Relaxed structures: YScSb2

In YScSb2, one Sb atom in 14 was replaced by Ge or Sn. All runs used one cell of 28 atoms, in which the atoms and the lattice relaxed.

Ge substituting for Sb in YScSb2 (R-3m), 1 in 14, relaxed in r2SCAN:
{"group": "R3", "cell": {"a": 11.27, "c": 20.865}, "sites": [["Ge", "3a", 0, 0, 0.6742], ["Sb", "3a", 0, 0, 0.1836], ["Sb", "9b", 0.0442, 0.8053, 0.8515], ["Sb", "9b", 0.0488, 0.8102, 0.3402], ["Sb", "9b", 0.139, 0.428, 0.1825], ["Sb", "9b", 0.1436, 0.4282, 0.6733], ["Sc", "3a", 0, 0, 0.9281], ["Sc", "9b", 0.0435, 0.8185, 0.5982], ["Sc", "9b", 0.1427, 0.4274, 0.9284], ["Y", "3a", 0, 0, 0.4287], ["Y", "9b", 0.0486, 0.8094, 0.0953], ["Y", "9b", 0.1494, 0.4387, 0.4259]]}

Ge substituting for Sb in YScSb2 (R-3m), 1 in 14, relaxed in PBEsol:
{"group": "R3", "cell": {"a": 11.116, "c": 20.552}, "sites": [["Ge", "3a", 0, 0, 0.674], ["Sb", "3a", 0, 0, 0.1837], ["Sb", "9b", 0.0436, 0.8045, 0.8518], ["Sb", "9b", 0.0491, 0.8102, 0.3402], ["Sb", "9b", 0.1384, 0.4277, 0.1825], ["Sb", "9b", 0.1437, 0.4281, 0.6729], ["Sc", "3a", 0, 0, 0.928], ["Sc", "9b", 0.0431, 0.8178, 0.598], ["Sc", "9b", 0.1431, 0.4277, 0.9286], ["Y", "3a", 0, 0, 0.4288], ["Y", "9b", 0.0487, 0.8097, 0.0951], ["Y", "9b", 0.1488, 0.4386, 0.4262]]}

Sn substituting for Sb in YScSb2 (R-3m), 1 in 14, relaxed in r2SCAN:
{"group": "R3", "cell": {"a": 11.318, "c": 20.942}, "sites": [["Sb", "3a", 0, 0, 0.1835], ["Sb", "9b", 0.0474, 0.8091, 0.8506], ["Sb", "9b", 0.0478, 0.81, 0.3402], ["Sb", "9b", 0.1421, 0.4284, 0.1834], ["Sb", "9b", 0.1429, 0.4288, 0.6736], ["Sc", "3a", 0, 0, 0.9287], ["Sc", "9b", 0.0473, 0.8097, 0.5954], ["Sc", "9b", 0.1431, 0.4284, 0.9286], ["Sn", "3a", 0, 0, 0.673], ["Y", "3a", 0, 0, 0.4287], ["Y", "9b", 0.0477, 0.8093, 0.0952], ["Y", "9b", 0.1435, 0.4296, 0.4283]]}

Sn substituting for Sb in YScSb2 (R-3m), 1 in 14, relaxed in PBEsol:
{"group": "R3", "cell": {"a": 11.163, "c": 20.625}, "sites": [["Sb", "3a", 0, 0, 0.4694], ["Sb", "9b", 0.0475, 0.8094, 0.1363], ["Sb", "9b", 0.0479, 0.8099, 0.6258], ["Sb", "9b", 0.1423, 0.4285, 0.4695], ["Sb", "9b", 0.1428, 0.4286, 0.9591], ["Sc", "3a", 0, 0, 0.2144], ["Sc", "9b", 0.0476, 0.8086, 0.8809], ["Sc", "9b", 0.1433, 0.4286, 0.2144], ["Sn", "3a", 0, 0, 0.9584], ["Y", "3a", 0, 0, 0.7144], ["Y", "9b", 0.0477, 0.8094, 0.3809], ["Y", "9b", 0.1428, 0.4287, 0.7143]]}
